Relaxed structures from a DFT study of Pb on In's site in ZnInGaO4 (R3m)

They can include metastable forms and reference structures, such as a clean host or a free molecule. Learned potentials proposed many of the starting structures, and made any amorphous part.

A periodic cell (Ga9In8O36PbZn9, charge -1), relaxed in DD-RSH-CAM:
63
Lattice="-4.966 -8.6013 0 4.966 -8.6013 0 -1.6553 -4.7785 8.5883" pbc="T T T"
Zn -0.039 -11.446 0.02
Zn -3.313 -5.781 0.035
Zn -1.616 -2.843 0.035
O 1.649 -12.421 0.515
O -0.024 -15.314 0.599
O -1.67 -12.435 0.578
O -3.316 -9.554 0.573
O 0.002 -9.539 0.577
O 3.318 -9.526 0.599
O -1.629 -6.705 0.562
O 1.658 -6.691 0.553
O 0.026 -3.839 0.562
O 1.675 -14.332 2.445
O 3.317 -11.487 2.446
Ga -0.003 -15.283 2.545
O -1.671 -14.333 2.491
Ga -1.662 -12.428 2.527
Ga 1.661 -12.427 2.503
O -3.31 -11.478 2.488
O 0.005 -11.471 2.481
Ga -3.296 -9.565 2.542
Ga 3.303 -9.557 2.544
Ga 0.001 -9.548 2.527
O -1.646 -8.596 2.487
O 1.646 -8.588 2.491
Ga -1.637 -6.692 2.509
Ga 1.65 -6.686 2.509
O 0.007 -5.738 2.478
Ga 0.011 -3.837 2.509
O 0.01 -17.208 2.578
O -3.324 -15.284 4.437
O 0.007 -15.116 4.439
O -4.968 -12.441 4.432
O 1.654 -12.423 4.448
O 3.163 -9.65 4.439
O -1.642 -6.68 4.432
O -1.645 -12.421 4.465
O -3.165 -9.64 4.451
O 0.003 -9.568 4.464
In -1.673 -14.316 5.534
In 1.677 -14.316 5.536
In -3.306 -11.493 5.538
In 0.004 -11.469 5.543
In 3.306 -11.496 5.536
In -1.629 -8.594 5.538
In 1.629 -8.595 5.533
In 0.001 -5.734 5.529
Pb 0.005 -17.206 5.725
O -3.317 -13.381 6.575
O 0.004 -13.365 6.602
O -1.642 -10.52 6.596
O 1.647 -10.521 6.602
O -0.001 -7.637 6.575
O -1.654 -4.778 6.578
O -1.914 -16.097 6.673
O -4.969 -10.814 6.686
O -3.049 -7.492 6.686
Zn -3.311 -13.384 8.557
Zn 0.002 -13.376 8.583
Zn -1.647 -10.518 8.569
Zn 1.653 -10.517 8.583
Zn 0.003 -7.643 8.558
Zn -1.653 -4.78 8.56

A periodic cell (Ga9In8O36PbZn9, net moment 1 μB), relaxed in DD-RSH-CAM:
63
Lattice="-4.966 -8.6013 0 4.966 -8.6013 0 -1.6553 -4.7785 8.5883" pbc="T T T"
Zn -0.021 -11.456 0.028
Zn -3.31 -5.758 0.032
Zn -1.634 -2.855 0.032
O 1.655 -12.424 0.54
O -0.013 -15.307 0.576
O -1.667 -12.431 0.569
O -3.316 -9.554 0.563
O 0 -9.544 0.569
O 3.318 -9.538 0.575
O -1.641 -6.697 0.568
O 1.656 -6.69 0.561
O 0.014 -3.831 0.567
Ga -0.002 -15.287 2.521
O -1.658 -14.335 2.505
O 1.664 -14.334 2.479
Ga -1.657 -12.427 2.523
Ga 1.657 -12.424 2.515
O -3.308 -11.471 2.503
O 0.004 -11.469 2.485
O 3.314 -11.475 2.478
Ga -3.301 -9.562 2.516
Ga 0.002 -9.553 2.523
Ga 3.307 -9.556 2.521
O -1.65 -8.601 2.504
O 1.655 -8.597 2.505
Ga -1.645 -6.693 2.52
Ga 1.656 -6.69 2.517
O 0.006 -5.737 2.507
Ga 0.008 -3.829 2.52
O 0.007 -17.206 2.559
O -3.311 -15.291 4.462
O 0.006 -15.21 4.461
O -4.967 -12.426 4.458
O -1.647 -12.422 4.468
O 1.655 -12.423 4.46
O -3.239 -9.597 4.464
O 0.003 -9.564 4.468
O 3.243 -9.601 4.46
O -1.654 -6.688 4.459
In -1.668 -14.315 5.531
In 1.669 -14.314 5.532
In -3.299 -11.487 5.532
In 0.002 -11.467 5.54
In 3.301 -11.488 5.532
In -1.632 -8.601 5.532
In 1.633 -8.601 5.531
In 0.001 -5.734 5.523
Pb 0.004 -17.207 5.615
O -1.767 -16.181 6.63
O -3.316 -13.378 6.578
O 0.001 -13.372 6.589
O -4.968 -10.644 6.636
O -1.65 -10.514 6.589
O 1.651 -10.515 6.59
O -3.197 -7.576 6.635
O -0.002 -7.64 6.578
O -1.654 -4.777 6.575
Zn -3.311 -13.38 8.567
Zn 0 -13.375 8.576
Zn -1.651 -10.516 8.573
Zn 1.651 -10.515 8.577
Zn 0 -7.645 8.567
Zn -1.653 -4.779 8.557
